Relaxed structures: PtNi4Al5

Biaxial strain was applied to PtNi4Al5 in the (001) plane. Positive strain is tensile. The atoms and the rest of the lattice relaxed, so that the only stress is the imposed one.

PtNi4Al5 (P4/m), relaxed in PBEsol (VASP):
{"group": "P4/m", "cell": {"a": 6.503, "c": 2.899}, "sites": [["Al", "1d", 0.5, 0.5, 0.5], ["Al", "4k", 0.1032, 0.6836, 0.5], ["Ni", "4j", 0.2038, 0.3927, 0], ["Pt", "1a", 0, 0, 0]]}

PtNi4Al5 (P4/m), -1% biaxial strain in the (001) plane, relaxed in r2SCAN (VASP):
{"group": "P4/m", "cell": {"a": 6.437, "c": 2.948}, "sites": [["Al", "1d", 0.5, 0.5, 0.5], ["Al", "4k", 0.1033, 0.6843, 0.5], ["Ni", "4j", 0.2039, 0.3936, 0], ["Pt", "1a", 0, 0, 0]]}

PtNi4Al5 (P4/m), -1% biaxial strain in the (001) plane, relaxed in PBEsol (VASP):
{"group": "P4/m", "cell": {"a": 6.438, "c": 2.947}, "sites": [["Al", "1d", 0.5, 0.5, 0.5], ["Al", "4k", 0.1032, 0.6842, 0.5], ["Ni", "4j", 0.2039, 0.3931, 0], ["Pt", "1a", 0, 0, 0]]}

PtNi4Al5 (P4/m), -2% biaxial strain in the (001) plane, relaxed in r2SCAN (VASP):
{"group": "P4/m", "cell": {"a": 6.372, "c": 3.0}, "sites": [["Al", "1d", 0.5, 0.5, 0.5], ["Al", "4k", 0.1035, 0.6851, 0.5], ["Ni", "4j", 0.2037, 0.394, 0], ["Pt", "1a", 0, 0, 0]]}

PtNi4Al5 (P4/m), -2% biaxial strain in the (001) plane, relaxed in PBEsol (VASP):
{"group": "P4/m", "cell": {"a": 6.373, "c": 2.998}, "sites": [["Al", "1d", 0.5, 0.5, 0.5], ["Al", "4k", 0.1034, 0.685, 0.5], ["Ni", "4j", 0.2038, 0.3935, 0], ["Pt", "1a", 0, 0, 0]]}

PtNi4Al5 (P4/m), -3% biaxial strain in the (001) plane, relaxed in r2SCAN (VASP):
{"group": "P4/m", "cell": {"a": 6.307, "c": 3.062}, "sites": [["Al", "1d", 0.5, 0.5, 0.5], ["Al", "4k", 0.1037, 0.6859, 0.5], ["Ni", "4j", 0.2037, 0.3946, 0], ["Pt", "1a", 0, 0, 0]]}

PtNi4Al5 (P4/m), -3% biaxial strain in the (001) plane, relaxed in PBEsol (VASP):
{"group": "P4/m", "cell": {"a": 6.308, "c": 3.058}, "sites": [["Al", "1d", 0.5, 0.5, 0.5], ["Al", "4k", 0.1036, 0.6858, 0.5], ["Ni", "4j", 0.2038, 0.394, 0], ["Pt", "1a", 0, 0, 0]]}

PtNi4Al5 (P4/m), -3% biaxial strain in the (001) plane, other dimensions held, relaxed in r2SCAN (VASP):
{"group": "P4/m", "cell": {"a": 6.307, "c": 2.902}, "sites": [["Al", "1d", 0.5, 0.5, 0.5], ["Al", "4k", 0.1036, 0.6833, 0.5], ["Ni", "4j", 0.2041, 0.393, 0], ["Pt", "1a", 0, 0, 0]]}

PtNi4Al5 (P4/m), -3% biaxial strain in the (001) plane, other dimensions held, relaxed in PBEsol (VASP):
{"group": "P4/m", "cell": {"a": 6.308, "c": 2.899}, "sites": [["Al", "1d", 0.5, 0.5, 0.5], ["Al", "4k", 0.1034, 0.6832, 0.5], ["Ni", "4j", 0.2042, 0.3925, 0], ["Pt", "1a", 0, 0, 0]]}
